Relaxed structures: WMoO6

In WMoO6, every Mo atom was replaced by Cr, Se, Te or Re. Each began in the structure of WMoO6, and the atoms and the lattice relaxed within its symmetry.

WCrO6 (P4cc), held on the lattice of WMoO6, relaxed in PBEsol (VASP) (doubtful):
{"group": "P4cc", "cell": {"a": 5.212, "c": 7.933}, "sites": [["Cr", "2a", 0, 0, 0.208], ["O", "2a", 0, 0, 0.0102], ["O", "2b", 0.5, 0.5, 0.0027], ["O", "8d", 0.2417, 0.2421, 0.7502], ["W", "2b", 0.5, 0.5, 0.2782]]}
